Computed properties of Al2Ga3N4P (Imm2)

Al2Ga3N4P was derived from B5N4As (Imm2; itself made from BN by substitution) by replacing As by P, then replacing B by Al, then replacing 60% of the Al by Ga in an ordered pattern.

Method
We optimised the atoms and lattice with plane-wave r2SCAN in our DFT code, keeping the symmetry. We then ran G0W0@r2SCAN (VASP) on the result. For comparison we relaxed it with PBEsol (our DFT code).

Computing times, on virtual CPUs of a shared AMD EPYC server
Method | k-points | One run
r2SCAN (our DFT code) | 10×10×10 | 2.4 min on 1 CPU
PBEsol (our DFT code) | 10×10×10 | 1.7 min on 1 CPU
rMS-RPBEl (VASP) | 10×10×10 | not given
r2SCAN+SOC (our DFT code) | 10×10×10 | 1.7 min on 4 CPUs
HSE06 (our DFT code) | 10×10×10 | 63 s on 16 CPUs
G0W0@r2SCAN (VASP) | 4×4×4 | not given
evGW0@r2SCAN (VASP) | 3×3×3 | not given
One run is the wall time to compute the 10-atom cell from scratch, at fixed geometry with those k-points, plus any analysis of its bands, orbitals and charges, which differs between methods.

The G0W0@r2SCAN gap is rough, as its basis and k-mesh aren't fully converged. The formation energy's elemental references include orthorhombic P.

Structure
data_Al2Ga3N4P
_symmetry_space_group_name_H-M 'Imm2'
_symmetry_Int_Tables_number 44
_cell_length_a 3.28
_cell_length_b 16.647
_cell_length_c 4.588
_cell_angle_alpha 90
_cell_angle_beta 90
_cell_angle_gamma 90
loop_
_atom_site_label
_atom_site_fract_x
_atom_site_fract_y
_atom_site_fract_z
Ga1 0 0.1997 0.0178
Al1 0 0.3836 0.022
Ga2 0 0 0.9208
N1 0 0.296 0.7626
N2 0 0.1101 0.7363
P1 0.5 0 0.2518

Properties
Property | r2SCAN | G0W0@r2SCAN | PBEsol
Band gap (eV) | 0.49 | 1.50 | 0.05
Formation energy (eV/atom) | −0.786 | n/a | −0.693
Volume per atom (Å³) | 12.53 | n/a | 12.52
Bulk modulus (GPa) | n/a | n/a | 157

In r2SCAN the gap is direct; the valence edge is mainly P p; the conduction edge is mainly N s and Ga s. The self-consistent evGW0@r2SCAN in the program VASP gives a band gap of 1.58 eV.

Stability
At 0 K, r2SCAN finds no imaginary vibration at the zone centre. Its r2SCAN energy of mixing from Al5N4P and Ga5N4P in the Imm2 structure is +7 meV/atom.